Relaxed structures: SrCl2

Biaxial strain was applied to SrCl2 in the (110) plane. Positive strain is tensile. The atoms and the rest of the lattice relaxed, so that the only stress is the imposed one.

SrCl2 (Fm-3m), relaxed in PBE+D3(BJ) (CP2K):
{"group": "Fm-3m", "cell": {"a": 6.997}, "sites": [["Cl", "8c", 0.25, 0.25, 0.25], ["Sr", "4a", 0, 0, 0]]}

SrCl2 (Fm-3m), -1% biaxial strain in the (110) plane, relaxed in PBEsol (VASP):
{"group": "Immm", "cell": {"a": 4.84, "b": 4.938, "c": 6.845}, "sites": [["Cl", "4j", 0, 0.5, 0.2482], ["Sr", "2a", 0, 0, 0]]}

SrCl2 (Fm-3m), -1% biaxial strain in the (110) plane, relaxed in PBE+D3(BJ) (CP2K):
{"group": "Immm", "cell": {"a": 4.898, "b": 4.996, "c": 6.927}, "sites": [["Cl", "4j", 0, 0.5, 0.2482], ["Sr", "2a", 0, 0, 0]]}

SrCl2 (Fm-3m), -0.5% biaxial strain in the (110) plane, relaxed in PBEsol (VASP):
{"group": "Immm", "cell": {"a": 4.865, "b": 4.914, "c": 6.88}, "sites": [["Cl", "4j", 0, 0.5, 0.2491], ["Sr", "2a", 0, 0, 0]]}

SrCl2 (Fm-3m), -0.5% biaxial strain in the (110) plane, relaxed in PBE+D3(BJ) (CP2K):
{"group": "Immm", "cell": {"a": 4.923, "b": 4.972, "c": 6.962}, "sites": [["Cl", "4j", 0, 0.5, 0.2491], ["Sr", "2a", 0, 0, 0]]}

SrCl2 (Fm-3m), +0.5% biaxial strain in the (110) plane, relaxed in PBEsol (VASP):
{"group": "Immm", "cell": {"a": 4.864, "b": 4.914, "c": 6.949}, "sites": [["Cl", "4j", 0, 0.5, 0.2491], ["Sr", "2a", 0, 0, 0]]}

SrCl2 (Fm-3m), +0.5% biaxial strain in the (110) plane, relaxed in PBE+D3(BJ) (CP2K):
{"group": "Immm", "cell": {"a": 4.922, "b": 4.972, "c": 7.032}, "sites": [["Cl", "4j", 0, 0.5, 0.2491], ["Sr", "2a", 0, 0, 0]]}

SrCl2 (Fm-3m), +1% biaxial strain in the (110) plane, relaxed in PBEsol (VASP):
{"group": "Immm", "cell": {"a": 4.839, "b": 4.938, "c": 6.983}, "sites": [["Cl", "4j", 0, 0.5, 0.2482], ["Sr", "2a", 0, 0, 0]]}

SrCl2 (Fm-3m), +1% biaxial strain in the (110) plane, relaxed in PBE+D3(BJ) (CP2K):
{"group": "Immm", "cell": {"a": 4.898, "b": 4.997, "c": 7.067}, "sites": [["Cl", "4j", 0, 0.5, 0.2482], ["Sr", "2a", 0, 0, 0]]}

SrCl2 (Fm-3m), +1% biaxial strain in the (110) plane, other dimensions held, relaxed in PBEsol (VASP):
{"group": "Immm", "cell": {"a": 4.889, "b": 4.938, "c": 6.983}, "sites": [["Cl", "4j", 0, 0.5, 0.2492], ["Sr", "2a", 0, 0, 0]]}

SrCl2 (Fm-3m), +1% biaxial strain in the (110) plane, other dimensions held, relaxed in PBE+D3(BJ) (CP2K):
{"group": "Immm", "cell": {"a": 4.948, "b": 4.997, "c": 7.067}, "sites": [["Cl", "4j", 0, 0.5, 0.2492], ["Sr", "2a", 0, 0, 0]]}
